Relaxed structures: Fe2NiP

In Fe2NiP, one Fe atom in 16 (next to 7 Fe, 3 Ni and 4 P) was replaced by Mo or Os. All runs used one cell of 32 atoms, in which the atoms and the lattice relaxed.

Fe2NiP (P1), spin-polarized, relaxed in r2SCAN:
32
Lattice="4.4946 -4.4939 -2.202 -4.4945 -4.4937 2.2018 0.0015 -0.0001 -8.8046" pbc="T T T"
P 2.621 -4.919 -9.833
Ni 1.984 -2.951 -8.845
Fe 0.684 -5.475 -8.686
Fe -0.273 -7.72 -7.777
Fe 0.276 -1.268 -7.776
Fe 3.228 -4.769 -7.632
Fe -0.981 -5.176 -6.722
Fe 0.983 -3.811 -6.722
Ni 1.544 -6.476 -6.564
Ni -1.542 -2.511 -6.563
P -0.424 -7.113 -5.575
P 0.426 -1.875 -5.575
P 2.62 -4.919 -5.431
P -2.618 -4.069 -5.43
Ni -1.982 -6.037 -4.442
Ni 1.984 -2.951 -4.443
Fe 0.683 -5.475 -4.284
Fe -0.682 -3.511 -4.283
Fe -0.274 -7.72 -3.374
Fe 0.275 -1.268 -3.374
Fe 3.228 -4.769 -3.23
Fe -3.226 -4.22 -3.229
Fe -0.981 -5.176 -2.32
Fe 0.983 -3.811 -2.32
Ni 1.543 -6.476 -2.161
Ni -1.543 -2.511 -2.16
P -0.424 -7.113 -1.173
P 0.425 -1.875 -1.173
P -2.619 -4.069 -1.028
Ni -1.983 -6.037 -0.04
Fe -0.683 -3.511 0.119
Fe -3.226 -4.219 1.173

Fe2NiP (started in P1), spin-polarized, relaxed in PBEsol (doubtful: it relaxed to a cell whose proportions differ from the given one's by over 8%):
{"group": "I-4", "cell": {"a": 8.856, "c": 4.315}, "sites": [["Fe", "8g", 0.0298, 0.1384, 0.2335], ["Fe", "8g", 0.0787, 0.6062, 0.0197], ["Ni", "8g", 0.1749, 0.719, 0.5003], ["P", "8g", 0.0429, 0.2082, 0.7365]]}

Mo substituting for Fe (next to 7 Fe, 3 Ni and 4 P) in Fe2NiP (P1), 1 in 16, spin-polarized, relaxed in r2SCAN:
32
Lattice="4.5469 -4.4735 -2.2348 -4.5706 -4.4984 2.2372 0.0283 0.0024 -8.8855" pbc="T T T"
P 2.672 -4.892 -9.947
Ni 2.026 -2.931 -8.962
Fe 0.733 -5.463 -8.787
Fe -0.267 -7.704 -7.847
Fe 0.297 -1.278 -7.846
Fe 3.205 -4.741 -7.706
Fe -0.956 -5.173 -6.809
Fe 1.006 -3.792 -6.8
Ni 1.565 -6.43 -6.632
Ni -1.572 -2.504 -6.641
P -0.475 -7.097 -5.632
P 0.351 -1.933 -5.621
P 2.6 -4.885 -5.459
P -2.621 -4.082 -5.535
Ni -1.987 -6.065 -4.506
Ni 1.994 -2.885 -4.508
Fe 0.689 -5.48 -4.325
Fe -0.703 -3.533 -4.315
Fe -0.308 -7.769 -3.337
Fe 3.248 -4.712 -3.263
Fe 0.281 -1.209 -3.343
Mo -3.271 -4.244 -3.242
Fe 0.992 -3.776 -2.37
Fe -0.93 -5.2 -2.328
Ni 1.553 -6.457 -2.196
Ni -1.535 -2.478 -2.165
P -0.424 -7.106 -1.16
P 0.421 -1.855 -1.17
P -2.578 -4.055 -0.971
Ni -2.004 -6.048 -0.039
Fe -0.66 -3.503 0.14
Fe -3.268 -4.233 1.19

Mo substituting for Fe (next to 7 Fe, 3 Ni and 4 P) in Fe2NiP (P1), 1 in 16, spin-polarized, relaxed in PBEsol (doubtful: it relaxed to a cell whose proportions differ from the given one's by over 8%):
32
Lattice="4.4667 -4.4293 -2.1846 -4.4832 -4.4449 2.1828 0.0162 -0.0018 -8.7016" pbc="T T T"
P 2.619 -4.801 -9.74
Ni 1.962 -2.888 -8.724
Fe 0.722 -5.37 -8.622
Fe -0.254 -7.639 -7.685
Fe 0.27 -1.243 -7.68
Fe 3.214 -4.684 -7.545
Fe -0.923 -5.138 -6.645
Fe 0.966 -3.744 -6.625
Ni 1.584 -6.357 -6.533
Ni -1.583 -2.488 -6.539
P -0.412 -6.998 -5.516
P -2.587 -4.093 -5.474
P 0.297 -1.926 -5.493
P 2.602 -4.789 -5.378
Ni -1.969 -6.052 -4.385
Ni 1.956 -2.838 -4.369
Fe 0.712 -5.389 -4.271
Fe -0.717 -3.533 -4.271
Fe -0.28 -7.64 -3.312
Fe 0.24 -1.241 -3.312
Fe 3.206 -4.675 -3.194
Mo -3.157 -4.206 -3.176
Fe 0.945 -3.726 -2.276
Ni 1.558 -6.362 -2.172
Fe -0.905 -5.145 -2.24
Ni -1.554 -2.473 -2.145
P -0.39 -7.022 -1.136
P 0.382 -1.838 -1.141
P -2.577 -4.051 -0.918
Ni -1.97 -6.005 0.001
Fe -0.678 -3.48 0.104
Fe -3.283 -4.184 1.159

Os substituting for Fe (next to 7 Fe, 3 Ni and 4 P) in Fe2NiP (P1), 1 in 16, spin-polarized, relaxed in r2SCAN:
32
Lattice="4.5298 -4.5104 -2.2228 -4.524 -4.5065 2.2267 0.0243 0.0038 -8.8489" pbc="T T T"
P 2.662 -4.927 -9.896
Ni 2.026 -2.955 -8.919
Fe 0.725 -5.486 -8.744
Fe -0.227 -7.733 -7.82
Fe 0.291 -1.282 -7.82
Fe 3.195 -4.777 -7.665
Fe -0.948 -5.193 -6.772
Fe 1.012 -3.811 -6.762
Ni 1.571 -6.447 -6.605
Ni -1.537 -2.514 -6.592
P -0.441 -7.12 -5.6
P 0.404 -1.917 -5.593
P -2.583 -4.094 -5.492
P 2.632 -4.921 -5.434
Ni -1.953 -6.074 -4.484
Ni 2.001 -2.955 -4.47
Fe 0.699 -5.483 -4.295
Fe -0.688 -3.523 -4.275
Fe -0.276 -7.758 -3.36
Fe 0.287 -1.269 -3.366
Fe 3.263 -4.771 -3.242
Os -3.28 -4.234 -3.235
Fe -0.939 -5.226 -2.323
Fe 0.997 -3.818 -2.344
Ni 1.572 -6.498 -2.178
Ni -1.532 -2.499 -2.146
P -0.4 -7.138 -1.17
P 0.434 -1.88 -1.178
P -2.605 -4.078 -1.003
Ni -1.974 -6.063 -0.039
Fe -0.672 -3.523 0.125
Fe -3.236 -4.242 1.176

Os substituting for Fe (next to 7 Fe, 3 Ni and 4 P) in Fe2NiP (P1), 1 in 16, spin-polarized, relaxed in PBEsol (doubtful: it relaxed to a cell whose proportions differ from the given one's by over 8%):
32
Lattice="4.4545 -4.4532 -2.1744 -4.4548 -4.4536 2.1745 0.0111 0.0001 -8.6748" pbc="T T T"
P 2.612 -4.831 -9.708
Ni 1.96 -2.901 -8.689
Fe 0.714 -5.389 -8.601
Fe -0.249 -7.672 -7.667
Fe 0.274 -1.238 -7.662
Fe 3.193 -4.724 -7.518
Fe -0.923 -5.151 -6.61
Fe 0.963 -3.754 -6.596
Ni 1.564 -6.37 -6.521
Ni -1.564 -2.496 -6.514
P -0.417 -7.025 -5.493
P 0.335 -1.912 -5.476
P 2.598 -4.829 -5.355
P -2.567 -4.089 -5.43
Ni -1.941 -6.048 -4.355
Ni 1.951 -2.892 -4.344
Fe 0.705 -5.397 -4.25
Fe -0.706 -3.518 -4.236
Fe -0.269 -7.677 -3.311
Fe 0.266 -1.235 -3.316
Fe 3.214 -4.715 -3.184
Os -3.194 -4.191 -3.168
Fe 0.954 -3.748 -2.256
Ni 1.558 -6.398 -2.166
Fe -0.904 -5.173 -2.245
Ni -1.537 -2.476 -2.141
P -0.383 -7.056 -1.136
P 0.392 -1.848 -1.142
P -2.558 -4.059 -0.953
Ni -1.947 -6.015 0.002
Fe -0.674 -3.492 0.098
Fe -3.245 -4.19 1.151
